Crystal record: V2W2CN3 (Pm)

V2W2CN3 was modelled from Nb2W2CN3 (Pm; itself made from WN by substitution) by replacing Nb by V.

Structure relaxed by r2SCAN in our DFT code. Relaxed separately: the machine-learned potential PET-MAD-S 1.6.

Computing times, on virtual CPUs of a shared Intel Xeon (Granite Rapids) server
Method | k-points | One run
r2SCAN (our DFT code) | 7×12×7 | 3.5 min on 2 CPUs
r2SCAN (VASP) | 7×12×7 | not given
PET-MAD-S 1.6 | n/a | under 1 s on 1 CPU
One run is the wall time to compute the 8-atom cell from scratch, at fixed geometry with those k-points, plus any analysis of its bands, orbitals and charges, which differs between methods.

The density of states is a broadened average over interpolated bands, and can be 20% or more from the value at the Fermi level itself. The formation energy's elemental references include diamond-cubic C.

The crystal is monoclinic (Pm). Its primitive cell in POSCAR format:
V2W2CN3
1.0
-2.7545 0 -4.7249
0 -2.83 0
-2.8383 0 4.8268
C N V W
1 3 2 2
Direct
0.0785 0 0.1656
0.3348 0.5 0.6682
0.5876 0 0.1691
0.8332 0.5 0.6636
0.7526 0.5 0.0034
0.9983 0 0.4956
0.2473 0.5 0.9976
0.5009 0 0.5036

Property | Method and value
Formation energy (eV/atom) | r2SCAN gives −0.803, PET-MAD-S 1.6 gives −0.784
Volume per atom (Å³) | r2SCAN gives 9.45, PET-MAD-S 1.6 gives 9.50
Bulk modulus (GPa) | PET-MAD-S 1.6 gives 299
Density of states at E_F (states/eV per atom) | r2SCAN gives 0.25

It has no band gap in r2SCAN, and the states at the Fermi level are mainly V d and W d.

At 0 K, PET-MAD-S 1.6 finds no imaginary vibration in a supercell of 32 atoms.